La4SeO (Cm)

La4SeO was derived from Sc2S (P63mc) by replacing S by O, then replacing Sc by La, then replacing 50% of the O by Se in an ordered pattern.

Structure relaxed by r2SCAN in our DFT code. Also run on that structure: the hybrid HSE06 (our DFT code) and the hybrid HSE03 (our DFT code). Relaxed separately: PBEsol (our DFT code).

Computing times, on virtual CPUs of a shared AMD EPYC server
Method | k-points | One run
r2SCAN (our DFT code) | 9×9×9 | 3.8 min on 16 CPUs
r2SCAN (VASP) | 9×9×9 | not given
PBEsol (our DFT code) | 9×9×9 | 2.6 min on 16 CPUs
r2SCAN (our DFT code, second run) | 9×9×9 | 6.6 min on 4 CPUs
SCAN+rVV10 (VASP) | 9×9×9 | not given
HSE06 (our DFT code) | 9×9×9 | 5.7 min on 16 CPUs
HSE03 (our DFT code) | 9×9×9 | 4.8 min on 16 CPUs
One run is the wall time to compute the 12-atom cell from scratch, at fixed geometry with those k-points, plus any analysis of its bands, orbitals and charges, which differs between methods.

HSE06 tends to make a metal's bands too wide and its moments too large, so a GGA is often nearer to measurement. HSE03 tends to make a metal's bands too wide and its moments too large, so a GGA is often nearer to measurement. HSE03 is the screened hybrid HSE with about the range that was first printed for it, which is shorter than HSE06's. The density of states is a broadened average over interpolated bands, and can be 20% or more from the value at the Fermi level itself.

Method | Formation energy (eV/atom) | Volume per atom (Å³) | Density of states within 0.4 eV of E_F (states/eV per atom)
r2SCAN | −1.539 | 30.77 | 1.06
HSE06 | n/a | n/a | 0.81
PBEsol | −1.395 | 29.10 | 1.17
HSE03 | n/a | n/a | 0.91

It has no band gap in r2SCAN, and the states at the Fermi level are mainly La d. It has none in HSE06 or HSE03 either. The machine-learned potential SevenNet-0 has no result, as it relaxes the crystal to another structure.

Its r2SCAN energy of mixing from La2O and La2Se in the P63mc structure is +56 meV/atom.

The crystal is monoclinic (Cm). Its primitive cell in extended XYZ format, in Å:
12
Lattice="-3.9584 0 0 0 7.3307 -0.0209 1.9792 -3.637 -12.7143" pbc="T T T"
Se -1.979 6.296 -1.697
Se 0 4.728 -7.949
O 0 2.68 -1.765
O -1.979 1.012 -8.103
La 0 0.585 -0.163
La -1.979 3.65 -0.334
La -1.979 3.042 -6.561
La 0 0.08 -6.627
La -1.979 -1.032 -9.549
La 0 2.11 -9.481
La 0 4.704 -3.298
La -1.979 1.599 -3.111